Orthorhombic Ni2IrPt from first principles

Ni2IrPt was modelled from Ru2IrPt (Pmm2; itself made from Ru by substitution) by replacing Ru by Ni.

How was it computed?
The DFT code relaxed the cell in PBEsol, with the DFT code's soft PAW datasets, plane waves to 420 eV, Gaussian smearing of 0.1 eV. A copy was also relaxed with the machine-learned potential PET-OMat-S.

Computing times, on virtual CPUs of a shared Intel Xeon (Granite Rapids) server
Method | k-points | One run
PBEsol | 13×8×8 | 2.3 min on 2 CPUs
PET-OMat-S | n/a | under 1 s on 1 CPU
One run is the wall time to compute the 4-atom cell from scratch, at fixed geometry with those k-points, plus any analysis of its bands, orbitals and charges, which differs between methods.

The density of states is a broadened average over interpolated bands, and can be 20% or more from the value at the Fermi level itself. The Fermi velocity is from interpolated bands, which at times puts it 10 to 20% too low. Bulk Ni2IrPt was computed with parallel spins. At its relaxed geometry under PBEsol, the lower of two antiparallel starts ends about 20 meV per magnetic atom higher, and no other order was tried.

Where are the atoms?
The crystal is orthorhombic (Pmm2). Its primitive cell in POSCAR format:
Ni2IrPt
1.0
2.6537 0 0
0 4.162 0
0 0 4.6367
Ni Ir Pt
2 1 1
Direct
0.5 0.5 0.8441
0 0.5 0.3263
0.5 0 0.1658
0 0 0.6638

What does the calculation predict?
Property | PBEsol | PET-OMat-S
Formation energy (eV/atom) | 0.051 | 0.033
Spin moment per atom (μB) | 0.54 | n/a
Volume per atom (Å³) | 12.80 | 13.26
Bulk modulus (GPa) | n/a | 230
Density of states at E_F (states/eV per atom) | 1.59 | n/a
Mean Fermi velocity (10⁵ m/s) | 2.2 | n/a

It has no band gap in PBEsol, and the states at the Fermi level are mainly Ni d and Ir d.

What is known of its stability?
At 0 K, PET-OMat-S finds no imaginary vibration in a supercell of 64 atoms. In PBEsol it is unstable against its elements.